Computed properties of Ti2TaAu (Ama2)

This crystal was derived from Ti2VAu (Ama2) by replacing V by Ta.

r2SCAN: meta-GGA DFT, gave the structure
PBEsol: plane-wave DFT, relaxed for itself

Computing times, on virtual CPUs of a shared Intel Xeon server
Method | k-points | One run
r2SCAN | 7×7×7 | 2.6 min on 1 CPU
PBEsol | 7×7×7 | 68 s on 1 CPU
r2SCAN+SOC | 7×7×7 | 3.5 min on 6 CPUs
HSE06 | 6×6×6 | 2.6 min on 4 CPUs
PBEsol+DMFT (w2dynamics) | 8×8×8 | not given
One run is the wall time to compute the 8-atom cell from scratch, at fixed geometry with those k-points, plus any analysis of its bands, orbitals and charges, which differs between methods. DMFT's k-points and times are for primitive cells, which can have fewer atoms, and one run covers its bands and all the iterations of its loop.

The resistivity is only the part that phonons cause in a perfect, ordered crystal, by the Boltzmann equation with harmonic phonons and no thermal expansion. In tests, half of 74 compounds measured 1.1 to 2 times r2SCAN's value, or 1.2 to 2.1 times PBEsol's, in part from their defects. A quarter measured more, carbides often several times as much, and a few about a third less than was computed. Spin-orbit coupling is left out, and can matter with Au or Ta: in tests with Ta, W, Re, Ir and Pt, leaving it out put the resistivity 4 to 36% low. The mean over directions is the inverse of the mean conductivity, and is near a polycrystal's value.

The crystal is orthorhombic (Ama2). Its primitive cell in POSCAR format:
Ti2TaAu
1.0
5.1022 0 0
0 3.6328 3.6228
0 -3.6328 3.6228
Ti Ta Au
4 2 2
Direct
0 0.0041 0.0041
0.5 0.0041 0.0041
0.25 0.5072 0.255
0.75 0.255 0.5072
0.25 0.5095 0.7535
0.75 0.7535 0.5095
0.25 0.0118 0.5002
0.75 0.5002 0.0118

Formation energy (eV/atom): r2SCAN gives −0.313, PBEsol gives −0.332
Volume per atom (Å³): r2SCAN gives 16.79, PBEsol gives 16.43
Resistivity from phonons at 300 K (mean over directions), in μΩ cm: r2SCAN gives 43.7, PBEsol gives 37.3
Bulk modulus (GPa): PBEsol gives 178

It has no band gap in r2SCAN, and the states at the Fermi level are mainly Ti d and Ta d. It has none in HSE06 either. Dynamical mean-field theory (PBEsol+DMFT in w2dynamics; U = 3.7 eV and J = 0.57 eV on Ti d) describes the paramagnet at 600 K. Such results depend on U and J. The paramagnet is a Fermi liquid. It has a mass enhancement of 1.1 and no large unscreened d moment.

At 0 K, r2SCAN finds no imaginary vibration in a supercell of 64 atoms.